Relaxed structures: MgLaScO4

In MgLaScO4, every Sc atom was replaced by Al or Y. Each began in the structure of MgLaScO4, and the atoms and the lattice relaxed within its symmetry.

MgLaYO4 (Aem2), held on the lattice of MgLaScO4, relaxed in r2SCAN (VASP):
{"group": "Aem2", "cell": {"a": 5.495, "b": 5.448, "c": 11.793}, "sites": [["La", "4c", 0.2435, 0.25, 0.3921], ["Mg", "4c", 0.2481, 0.25, 0.7457], ["O", "4a", 0, 0, 0.2222], ["O", "4b", 0.5, 0, 0.2641], ["O", "4c", 0.1903, 0.25, 0.9344], ["O", "4c", 0.3354, 0.25, 0.5748], ["Y", "4c", 0.2687, 0.25, 0.1167]]}

MgLaYO4 (Aem2), held on the lattice of MgLaScO4, relaxed in PBEsol (VASP):
{"group": "Aem2", "cell": {"a": 5.485, "b": 5.445, "c": 11.699}, "sites": [["La", "4c", 0.243, 0.25, 0.3919], ["Mg", "4c", 0.248, 0.25, 0.7465], ["O", "4a", 0, 0, 0.221], ["O", "4b", 0.5, 0, 0.2653], ["O", "4c", 0.1869, 0.25, 0.9346], ["O", "4c", 0.3385, 0.25, 0.5744], ["Y", "4c", 0.2683, 0.25, 0.1164]]}
